Relaxed structures: LaAlIn2O6

In LaAlIn2O6, every Al atom was replaced by Sc or Ga. Each began in the structure of LaAlIn2O6, and the atoms and the lattice relaxed within its symmetry.

LaAlIn2O6 (R-3), relaxed in optPBE-vdW (VASP):
{"group": "R-3", "cell": {"a": 5.407, "c": 16.92}, "sites": [["Al", "3b", 0, 0, 0.5], ["In", "6c", 0, 0, 0.194], ["La", "3a", 0, 0, 0], ["O", "18f", 0.0132, 0.6308, 0.2315]]}

LaAlIn2O6 (R-3), relaxed in HSE06 (our DFT code):
{"group": "R-3", "cell": {"a": 5.325, "c": 16.9}, "sites": [["Al", "3b", 0, 0, 0.5], ["In", "6c", 0, 0, 0.1916], ["La", "3a", 0, 0, 0], ["O", "18f", 0.0109, 0.6316, 0.2305]]}

LaScIn2O6 (R-3), relaxed in PBEsol (our DFT code):
{"group": "R-3", "cell": {"a": 5.513, "c": 17.038}, "sites": [["In", "6c", 0, 0, 0.1904], ["La", "3a", 0, 0, 0], ["O", "18f", 0.0105, 0.3658, 0.7673], ["Sc", "3b", 0, 0, 0.5]]}

LaScIn2O6 (R-3), relaxed in optPBE-vdW (VASP):
{"group": "R-3", "cell": {"a": 5.598, "c": 17.166}, "sites": [["In", "6c", 0, 0, 0.1922], ["La", "3a", 0, 0, 0], ["O", "18f", 0.0092, 0.6439, 0.7669], ["Sc", "3b", 0, 0, 0.5]]}

LaScIn2O6 (R-3), relaxed in HSE06 (our DFT code):
{"group": "R-3", "cell": {"a": 5.519, "c": 17.111}, "sites": [["In", "6c", 0, 0, 0.19], ["La", "3a", 0, 0, 0], ["O", "18f", 0.0115, 0.3646, 0.768], ["Sc", "3b", 0, 0, 0.5]]}

LaGaIn2O6 (R-3), relaxed in PBEsol (our DFT code):
{"group": "R-3", "cell": {"a": 5.396, "c": 16.958}, "sites": [["Ga", "3b", 0, 0, 0.5], ["In", "6c", 0, 0, 0.1908], ["La", "3a", 0, 0, 0], ["O", "18f", 0.0026, 0.3704, 0.232]]}

LaGaIn2O6 (R-3), relaxed in LDA (Quantum ESPRESSO):
{"group": "R-3", "cell": {"a": 5.344, "c": 16.803}, "sites": [["Ga", "3b", 0, 0, 0.5], ["In", "6c", 0, 0, 0.1912], ["La", "3a", 0, 0, 0], ["O", "18f", 0.0025, 0.6324, 0.2317]]}

LaGaIn2O6 (R-3), relaxed in optPBE-vdW (VASP):
{"group": "R-3", "cell": {"a": 5.481, "c": 17.094}, "sites": [["Ga", "3b", 0, 0, 0.5], ["In", "6c", 0, 0, 0.1923], ["La", "3a", 0, 0, 0], ["O", "18f", 0.0029, 0.6327, 0.2324]]}

LaGaIn2O6 (R-3), relaxed in HSE06 (our DFT code):
{"group": "R-3", "cell": {"a": 5.391, "c": 17.032}, "sites": [["Ga", "3b", 0, 0, 0.5], ["In", "6c", 0, 0, 0.1903], ["La", "3a", 0, 0, 0], ["O", "18f", 0.002, 0.6332, 0.2312]]}

LaScIn2O6 (R-3), held on the lattice of LaAlIn2O6, relaxed in r2SCAN (our DFT code):
{"group": "R-3", "cell": {"a": 5.336, "c": 16.934}, "sites": [["In", "6c", 0, 0, 0.1903], ["La", "3a", 0, 0, 0], ["O", "18f", 0.0073, 0.3646, 0.7661], ["Sc", "3b", 0, 0, 0.5]]}

LaScIn2O6 (R-3), held on the lattice of LaAlIn2O6, relaxed in PBEsol (our DFT code):
{"group": "R-3", "cell": {"a": 5.332, "c": 16.816}, "sites": [["In", "6c", 0, 0, 0.1908], ["La", "3a", 0, 0, 0], ["O", "18f", 0.0065, 0.6413, 0.7654], ["Sc", "3b", 0, 0, 0.5]]}

LaScIn2O6 (R-3), held on the lattice of LaAlIn2O6, relaxed in optPBE-vdW (VASP):
{"group": "R-3", "cell": {"a": 5.407, "c": 16.919}, "sites": [["In", "6c", 0, 0, 0.1925], ["La", "3a", 0, 0, 0], ["O", "18f", 0.0056, 0.6405, 0.7651], ["Sc", "3b", 0, 0, 0.5]]}

LaScIn2O6 (R-3), held on the lattice of LaAlIn2O6, relaxed in HSE06 (our DFT code):
{"group": "R-3", "cell": {"a": 5.325, "c": 16.9}, "sites": [["In", "6c", 0, 0, 0.1904], ["La", "3a", 0, 0, 0], ["O", "18f", 0.0078, 0.6431, 0.7661], ["Sc", "3b", 0, 0, 0.5]]}
